Ti12AlCd3P2 (P-6)

Ti12AlCd3P2 was derived from Ti6Ga2P (P-62m) by replacing Ga by Cd, then replacing 25% of the Cd by Al in an ordered pattern.

How was it computed?
Structure relaxed by r2SCAN in the program VASP. Relaxed separately: PBEsol (GPAW) and the machine-learned potential PET-OMat-S.

Computing times, on virtual CPUs of a shared Intel Xeon server
Method | k-points | One run
r2SCAN (VASP) | 5×5×5 | not given
PBEsol (GPAW) | 5×5×5 | 4.1 min on 8 CPUs
rMS-RPBEl (VASP) | 5×5×5 | not given
PET-OMat-S | n/a | under 1 s on 1 CPU
One run is the wall time to compute the 18-atom cell from scratch, at fixed geometry with those k-points, plus any analysis of its bands, orbitals and charges, which differs between methods.

The formation energy's elemental references include orthorhombic P. The density of states is a broadened average over interpolated bands, and can be 20% or more from the value at the Fermi level itself.

Where are the atoms?
The crystal is hexagonal (P-6). Its primitive cell in POSCAR format:
Ti12AlCd3P2
1.0
0 0 6.6008
7.3301 0 0
-3.6651 6.3481 0
P Ti Al Cd
2 12 1 3
Direct
0.2464 0 0
0.7536 0 0
0 0.2525 0.9962
0.5 0.2465 0.0011
0 0.7437 0.7475
0.5 0.7546 0.7535
0 0.0038 0.2563
0.5 0.9989 0.2454
0.2425 0.6238 0.994
0.7575 0.6238 0.994
0.2425 0.3702 0.3762
0.7575 0.3702 0.3762
0.2425 0.006 0.6298
0.7575 0.006 0.6298
0 0.3333 0.6667
0.5 0.3333 0.6667
0 0.6667 0.3333
0.5 0.6667 0.3333

What does the calculation predict?
Formation energy (eV/atom): r2SCAN gives −0.388, PBEsol gives −0.392, PET-OMat-S gives −0.360
Volume per atom (Å³): r2SCAN gives 17.06, PBEsol gives 16.59, PET-OMat-S gives 17.28
Bulk modulus (GPa): PET-OMat-S gives 108
Density of states within 0.4 eV of E_F (states/eV per atom): r2SCAN gives 1.12, PBEsol gives 1.27

It has no band gap in r2SCAN, and the states at the Fermi level are mainly Ti d.

What is known of its stability?
At 0 K, PET-OMat-S finds no imaginary vibration in a supercell of 36 atoms. Its r2SCAN energy of mixing from Ti6Cd2P and Ti6Al2P in the P-62m structure is +7 meV/atom.